Relaxed structures: CuInSe2

In CuInSe2, a fraction x of the In atoms was replaced by Al. Every composition used one cell of 8 atoms with 2 of these sites, and the atoms and the lattice relaxed.

Cu2AlInSe4 (I-4), relaxed in PBE:
{"group": "I-4", "cell": {"a": 5.755, "c": 11.49}, "sites": [["Al", "2b", 0, 0, 0.5], ["Cu", "2a", 0, 0, 0], ["Cu", "2c", 0, 0.5, 0.25], ["In", "2d", 0, 0.5, 0.75], ["Se", "8g", 0.2333, 0.7354, 0.3821]]}
